Relaxed structures: As3N5

Hydrostatic pressure was applied to As3N5. The atoms and the lattice relaxed at each pressure.

As3N5 (C2/c), unstable to distortion according to a learned potential, relaxed in r2SCAN (VASP):
{"group": "C2/c", "cell": {"a": 8.83, "b": 6.212, "c": 9.901, "beta": 115.9}, "sites": [["As", "4e", 0, 0.476, 0.25], ["As", "8f", 0.1383, 0.2031, 0.0616], ["N", "4a", 0, 0, 0], ["N", "8f", 0.1449, 0.3617, 0.9049], ["N", "8f", 0.1576, 0.3644, 0.2112]]}

As3N5 (C2/c), at 5 GPa, relaxed in r2SCAN (VASP):
{"group": "C2/c", "cell": {"a": 8.74, "b": 6.088, "c": 9.734, "beta": 116.39}, "sites": [["As", "4e", 0, 0.466, 0.25], ["As", "8f", 0.1436, 0.1994, 0.0664], ["N", "4a", 0, 0, 0], ["N", "8f", 0.1426, 0.3695, 0.9092], ["N", "8f", 0.1675, 0.3527, 0.2238]]}

As3N5 (C2/c), at 5 GPa, relaxed in PBEsol (VASP):
{"group": "C2/c", "cell": {"a": 8.828, "b": 6.046, "c": 9.739, "beta": 116.54}, "sites": [["As", "4e", 0, 0.4621, 0.25], ["As", "8f", 0.1473, 0.1964, 0.0698], ["N", "4a", 0, 0, 0], ["N", "8f", 0.1422, 0.3722, 0.9112], ["N", "8f", 0.1724, 0.3512, 0.2296]]}

As3N5 (C2/c), at 5 GPa, relaxed in HSE06 (VASP):
{"group": "C2/c", "cell": {"a": 8.725, "b": 6.095, "c": 9.701, "beta": 116.35}, "sites": [["As", "4e", 0, 0.4682, 0.25], ["As", "8f", 0.1432, 0.199, 0.0658], ["N", "4a", 0, 0, 0], ["N", "8f", 0.1426, 0.3672, 0.9083], ["N", "8f", 0.1643, 0.354, 0.2211]]}

As3N5 (C2/c), at 10 GPa, relaxed in r2SCAN (VASP) (doubtful: the cell's symmetry or starting geometry may have kept it from a lower structure):
{"group": "C2/c", "cell": {"a": 9.29, "b": 5.333, "c": 9.129, "beta": 118.42}, "sites": [["As", "4e", 0, 0.4343, 0.25], ["As", "8f", 0.1805, 0.1379, 0.0944], ["N", "4a", 0, 0, 0], ["N", "8f", 0.1372, 0.3841, 0.9272], ["N", "8f", 0.1858, 0.3234, 0.2593]]}

As3N5 (C2/c), at 10 GPa, relaxed in PBEsol (VASP):
{"group": "C2/c", "cell": {"a": 9.425, "b": 5.246, "c": 9.076, "beta": 118.79}, "sites": [["As", "4e", 0, 0.0723, 0.75], ["As", "8f", 0.1848, 0.3742, 0.5968], ["N", "4b", 0, 0.5, 0], ["N", "8f", 0.1371, 0.1134, 0.4303], ["N", "8f", 0.1885, 0.1856, 0.7653]]}

As3N5 (C2/c), at 15 GPa, relaxed in r2SCAN (VASP):
{"group": "C2/c", "cell": {"a": 9.326, "b": 5.18, "c": 8.888, "beta": 118.63}, "sites": [["As", "4e", 0, 0.0763, 0.75], ["As", "8f", 0.1858, 0.3793, 0.5969], ["N", "4b", 0, 0.5, 0], ["N", "8f", 0.1362, 0.1121, 0.4313], ["N", "8f", 0.1891, 0.1928, 0.7678]]}

As3N5 (C2/c), at 15 GPa, relaxed in PBEsol (VASP):
{"group": "C2/c", "cell": {"a": 9.42, "b": 5.146, "c": 8.801, "beta": 118.71}, "sites": [["As", "4e", 0, 0.0837, 0.75], ["As", "8f", 0.188, 0.3871, 0.5975], ["N", "4b", 0, 0.5, 0], ["N", "8f", 0.1357, 0.1115, 0.4329], ["N", "8f", 0.1915, 0.2037, 0.7742]]}

As3N5 (C2/c), at 15 GPa, relaxed in HSE06 (VASP):
{"group": "C2/c", "cell": {"a": 9.282, "b": 5.185, "c": 8.937, "beta": 118.69}, "sites": [["As", "4e", 0, 0.4286, 0.25], ["As", "8f", 0.1848, 0.1254, 0.0967], ["N", "4a", 0, 0, 0], ["N", "8f", 0.1367, 0.3866, 0.9301], ["N", "8f", 0.1875, 0.3156, 0.2636]]}

As3N5 (C2/c), at 20 GPa, relaxed in r2SCAN (VASP):
{"group": "C2/c", "cell": {"a": 9.319, "b": 5.108, "c": 8.656, "beta": 118.48}, "sites": [["As", "4e", 0, 0.0839, 0.75], ["As", "8f", 0.1882, 0.3896, 0.5973], ["N", "4b", 0, 0.5, 0], ["N", "8f", 0.135, 0.1118, 0.4331], ["N", "8f", 0.1913, 0.2064, 0.7747]]}

As3N5 (C2/c), at 20 GPa, relaxed in PBEsol (VASP):
{"group": "C2/c", "cell": {"a": 9.402, "b": 5.089, "c": 8.485, "beta": 118.29}, "sites": [["As", "4e", 0, 0.0931, 0.75], ["As", "8f", 0.1901, 0.399, 0.5974], ["N", "4b", 0, 0.5, 0], ["N", "8f", 0.1337, 0.1131, 0.4335], ["N", "8f", 0.1938, 0.2206, 0.7831]]}

As3N5 (C2/c), at 20 GPa, relaxed in HSE06 (VASP):
{"group": "C2/c", "cell": {"a": 9.275, "b": 5.1, "c": 8.729, "beta": 118.61}, "sites": [["As", "4e", 0, 0.0796, 0.75], ["As", "8f", 0.1874, 0.3852, 0.5974], ["N", "4b", 0, 0.5, 0], ["N", "8f", 0.1357, 0.1115, 0.4324], ["N", "8f", 0.1898, 0.1983, 0.7704]]}
